Orthorhombic Rb2NiGe2O6 from first principles

The starting structure is that of K2ZnGe2O6 (C2221), with Zn replaced by Ni, and K replaced by Rb.

Method
VASP relaxed the atoms and the lattice in PBE+U, with PBE PAW potentials (O, Ni_pv, Ge_d, Rb_sv), a 520 eV cutoff, Gaussian smearing of 0.05 eV, U = 6.2 eV on Ni d and 4×4×2 k-points along the computed cell's own vectors. r2SCAN was run once at that geometry, with no U, from the same starting spins. The spins are collinear and spin–orbit coupling is left out, so no moment has an orbital part. An atom's moment is the part within a sphere round it, so the atoms' moments needn't add up to the cell's. In a test, such moments on V to Ni lay typically 0.2 to 0.4 μB from measured ordered moments. In a test, a search of spin orders like the one below ended with antiparallel spins for three in four known antiferromagnets, and with parallel ones for seven in eight ferromagnets.

Computing times, on virtual CPUs of a shared server
Method | k-points | Work | Runs | Total CPU time
PBE+U (VASP) | 4×4×2 | 1 cell of 22 atoms, relaxed | 4 | 2.1 h
r2SCAN (VASP) | 4×4×2 | 1 cell of 22 atoms, fixed geometry | 1 | 84 min
A total includes any relaxation, mostly from another method's geometry, and further runs for band edges, spin states, other properties or references, whose cells and meshes can differ.

The PBE+U formation energy is against the pure elements, each relaxed by the same method but with no U on Ni. It includes the fitted corrections of Wang et al. (2021) that the Materials Project uses: −0.687 eV for each O and −2.541 eV for each Ni. In a test on known compounds, such values lay typically 0.05 eV per atom from measured enthalpies, and over 0.18 in one case of ten. It doesn't show whether the crystal is stable against other compounds.

Results
Property | Method and value
Net spin moment of the 22-atom cell | PBE+U gives 4.00 μB, r2SCAN gives 4.00 μB
Formation energy | PBE+U gives −1.956 eV/atom
Volume | PBE+U gives 17.05 Å³ per atom

In PBE+U the state given has parallel spins, and a gap at the computed k-points. Its spins started with sizes of 3 μB on Ni. The crystal was first relaxed from a start with parallel spins, and one other pattern of signs was then tried at that geometry. The first state is the one given. The other had antiparallel spins that cancel, and lay within 1 meV per atom of Ni of it, above or below. So small a difference leaves the true order open. The relaxation kept the symmetry of the atoms and their starting spins. Any distortions of under 0.02 Å were then averaged out.

Structure
The crystal is orthorhombic (C2221). Its 22-atom cell in JSON:
{"lattice_angstrom": [[3.334, -5.1078, 0.0], [3.334, 5.1078, 0.0], [0.0, 0.0, 11.0139]], "species": ["O", "O", "O", "O", "O", "O", "O", "O", "O", "O", "O", "O", "Ni", "Ni", "Ge", "Ge", "Ge", "Ge", "Rb", "Rb", "Rb", "Rb"], "fractional": [[0.6283, 0.9881, 0.3238], [0.5429, 0.6971, 0.629], [0.6971, 0.5429, 0.371], [0.3717, 0.0119, 0.8238], [0.9828, 0.9828, 0.5], [0.4571, 0.3029, 0.129], [0.0692, 0.9308, 0.25], [0.3029, 0.4571, 0.871], [0.0172, 0.0172, 0.0], [0.9308, 0.0692, 0.75], [0.0119, 0.3717, 0.1762], [0.9881, 0.6283, 0.6762], [0.696, 0.304, 0.25], [0.304, 0.696, 0.75], [0.8283, 0.856, 0.358], [0.144, 0.1717, 0.142], [0.1717, 0.144, 0.858], [0.856, 0.8283, 0.642], [0.785, 0.4341, 0.9253], [0.5659, 0.215, 0.5747], [0.215, 0.5659, 0.4253], [0.4341, 0.785, 0.0747]]}

Spin moments in μB, in the same order of atoms:
PBE+U: 0.04 0.03 0.03 0.04 0.01 0.03 0.00 0.03 0.01 0.00 0.04 0.04 1.78 1.78 0.01 0.01 0.01 0.01 0.00 0.00 0.00 0.00
r2SCAN: 0.07 0.06 0.06 0.07 0.01 0.06 0.00 0.06 0.01 0.00 0.07 0.07 1.64 1.64 0.00 0.00 0.00 0.00 0.00 0.00 0.00 0.00